Computed properties of Fe2Ir4Ni3 (C2/m)

The starting structure is a calculated one from the Alexandria database (agm005659806).

The geometry is from PBEsol (our DFT code, 420 eV cutoff) under symmetry constraints. Single-point runs followed with r2SCAN (VASP). Values from the machine-learned potential PET-OMat-S follow a separate relaxation.

Computing times, on virtual CPUs of a shared AMD EPYC server
Method | k-points | One run
PBEsol (our DFT code) | 10×10×4 | 2.2 min on 1 CPU
r2SCAN (VASP) | 10×10×4 | not given
MGGAC (VASP) | 10×10×4 | not given
PET-OMat-S | n/a | under 1 s on 1 CPU
PBEsol+DMFT (w2dynamics) | 10×10×4 | not given
One run is the wall time to compute the 9-atom cell from scratch, at fixed geometry with those k-points, plus any analysis of its bands, orbitals and charges, which differs between methods. DMFT's k-points and times are for primitive cells, which can have fewer atoms, and one run covers its bands and all the iterations of its loop.

Bulk Fe2Ir4Ni3 was computed with parallel spins. At its relaxed geometry under PBEsol, the lower of two antiparallel starts ends about 25 meV per magnetic atom lower, so the moment, gap and stability given are not the ground state's.

The crystal is monoclinic, C2/m (No. 12), with a = 8.009 Å, b = 3.696 Å, c = 7.723 Å, β = 106.0°. Its sites are Fe 4i (0.666, 0, 0.221); Ni 2a (0, 0, 0), 4i (0.332, 0, 0.447); Ir 4i (0.003, 0, 0.336), 4i (0.336, 0, 0.113).

At 0 K, PET-OMat-S finds no imaginary vibration in a supercell of 36 atoms.

Property | Method and value
Formation energy (eV/atom) | PBEsol gives −0.030, PET-OMat-S gives −0.037
Spin moment per atom (μB) | PBEsol gives 0.53, r2SCAN gives 0.78
Volume per atom (Å³) | PBEsol gives 12.21, PET-OMat-S gives 12.70
Bulk modulus (GPa) | PET-OMat-S gives 187

It has no band gap in PBEsol, and the states at the Fermi level are mainly Ir d, Ni d and Fe d. The hybrid HISS in our DFT code has no result, as its electronic state failed the program's own checks. The hybrid HSE06 in our DFT code has no result, as its electronic state failed the program's own checks. Dynamical mean-field theory (PBEsol+DMFT in w2dynamics; U = 6.6 eV and J = 0.82 eV on Fe d; U = 8.5 eV and J = 0.93 eV on Ni d) describes the paramagnet at 600 K. Such results depend on U and J. The paramagnet is a bad metal, in which d electrons of Fe scatter too strongly to form quasiparticles, so it has no mass enhancement. It has unscreened d moments of up to 1.8 μB.